Relaxed structures: LuBiAl2O6

In LuBiAl2O6, every Bi atom was replaced by Ga or In. Each began in the structure of LuBiAl2O6, and the atoms and the lattice relaxed within its symmetry.

LuBiAl2O6 (P4/mmm), unstable to distortion according to a learned potential, relaxed in r2SCAN (our DFT code):
{"group": "P4/mmm", "cell": {"a": 5.246, "c": 3.702}, "sites": [["Al", "2e", 0, 0.5, 0.5], ["Bi", "1c", 0.5, 0.5, 0], ["Lu", "1a", 0, 0, 0], ["O", "2f", 0, 0.5, 0], ["O", "4k", 0.2439, 0.2439, 0.5]]}

LuBiAl2O6 (P4/mmm), unstable to distortion according to a learned potential, relaxed in rev-vdW-DF2 (VASP):
{"group": "P4/mmm", "cell": {"a": 5.266, "c": 3.716}, "sites": [["Al", "2e", 0, 0.5, 0.5], ["Bi", "1c", 0.5, 0.5, 0], ["Lu", "1a", 0, 0, 0], ["O", "2f", 0, 0.5, 0], ["O", "4k", 0.2438, 0.2438, 0.5]]}

LuBiAl2O6 (P4/mmm), unstable to distortion according to a learned potential, relaxed in TM (VASP):
{"group": "P4/mmm", "cell": {"a": 5.252, "c": 3.704}, "sites": [["Al", "2e", 0, 0.5, 0.5], ["Bi", "1c", 0.5, 0.5, 0], ["Lu", "1a", 0, 0, 0], ["O", "2f", 0, 0.5, 0], ["O", "4k", 0.2437, 0.2437, 0.5]]}

LuGaAl2O6 (P4/mmm), unstable to distortion according to a learned potential, relaxed in PBEsol (our DFT code):
{"group": "P4/mmm", "cell": {"a": 5.131, "c": 3.688}, "sites": [["Al", "2e", 0, 0.5, 0.5], ["Ga", "1c", 0.5, 0.5, 0], ["Lu", "1a", 0, 0, 0], ["O", "2f", 0, 0.5, 0], ["O", "4k", 0.2455, 0.2455, 0.5]]}

LuGaAl2O6 (P4/mmm), unstable to distortion according to a learned potential, relaxed in rev-vdW-DF2 (VASP):
{"group": "P4/mmm", "cell": {"a": 5.158, "c": 3.718}, "sites": [["Al", "2e", 0, 0.5, 0.5], ["Ga", "1c", 0.5, 0.5, 0], ["Lu", "1a", 0, 0, 0], ["O", "2f", 0, 0.5, 0], ["O", "4k", 0.2445, 0.2445, 0.5]]}

LuGaAl2O6 (P4/mmm), unstable to distortion according to a learned potential, relaxed in TM (VASP):
{"group": "P4/mmm", "cell": {"a": 5.144, "c": 3.674}, "sites": [["Al", "2e", 0, 0.5, 0.5], ["Ga", "1c", 0.5, 0.5, 0], ["Lu", "1a", 0, 0, 0], ["O", "2f", 0, 0.5, 0], ["O", "4k", 0.2472, 0.2472, 0.5]]}

LuInAl2O6 (P4/mmm), unstable to distortion according to a learned potential, relaxed in PBEsol (our DFT code):
{"group": "P4/mmm", "cell": {"a": 5.176, "c": 3.663}, "sites": [["Al", "2e", 0, 0.5, 0.5], ["In", "1c", 0.5, 0.5, 0], ["Lu", "1a", 0, 0, 0], ["O", "2f", 0, 0.5, 0], ["O", "4k", 0.2481, 0.2481, 0.5]]}

LuInAl2O6 (P4/mmm), unstable to distortion according to a learned potential, relaxed in rev-vdW-DF2 (VASP):
{"group": "P4/mmm", "cell": {"a": 5.203, "c": 3.683}, "sites": [["Al", "2e", 0, 0.5, 0.5], ["In", "1c", 0.5, 0.5, 0], ["Lu", "1a", 0, 0, 0], ["O", "2f", 0, 0.5, 0], ["O", "4k", 0.2478, 0.2478, 0.5]]}

LuInAl2O6 (P4/mmm), unstable to distortion according to a learned potential, relaxed in TM (VASP):
{"group": "P4/mmm", "cell": {"a": 5.183, "c": 3.667}, "sites": [["Al", "2e", 0, 0.5, 0.5], ["In", "1c", 0.5, 0.5, 0], ["Lu", "1a", 0, 0, 0], ["O", "2f", 0, 0.5, 0], ["O", "4k", 0.2486, 0.2486, 0.5]]}

LuInAl2O6 (P4/mmm), held on the lattice of LuBiAl2O6, relaxed in r2SCAN (our DFT code):
{"group": "P4/mmm", "cell": {"a": 5.246, "c": 3.702}, "sites": [["Al", "2e", 0, 0.5, 0.5], ["In", "1c", 0.5, 0.5, 0], ["Lu", "1a", 0, 0, 0], ["O", "2f", 0, 0.5, 0], ["O", "4k", 0.2485, 0.2485, 0.5]]}

LuInAl2O6 (P4/mmm), held on the lattice of LuBiAl2O6, relaxed in PBEsol (our DFT code):
{"group": "P4/mmm", "cell": {"a": 5.243, "c": 3.699}, "sites": [["Al", "2e", 0, 0.5, 0.5], ["In", "1c", 0.5, 0.5, 0], ["Lu", "1a", 0, 0, 0], ["O", "2f", 0, 0.5, 0], ["O", "4k", 0.2477, 0.2477, 0.5]]}

LuInAl2O6 (P4/mmm), held on the lattice of LuBiAl2O6, relaxed in rev-vdW-DF2 (VASP):
{"group": "P4/mmm", "cell": {"a": 5.265, "c": 3.717}, "sites": [["Al", "2e", 0, 0.5, 0.5], ["In", "1c", 0.5, 0.5, 0], ["Lu", "1a", 0, 0, 0], ["O", "2f", 0, 0.5, 0], ["O", "4k", 0.2475, 0.2475, 0.5]]}

LuInAl2O6 (P4/mmm), held on the lattice of LuBiAl2O6, relaxed in TM (VASP):
{"group": "P4/mmm", "cell": {"a": 5.252, "c": 3.704}, "sites": [["Al", "2e", 0, 0.5, 0.5], ["In", "1c", 0.5, 0.5, 0], ["Lu", "1a", 0, 0, 0], ["O", "2f", 0, 0.5, 0], ["O", "4k", 0.2483, 0.2483, 0.5]]}
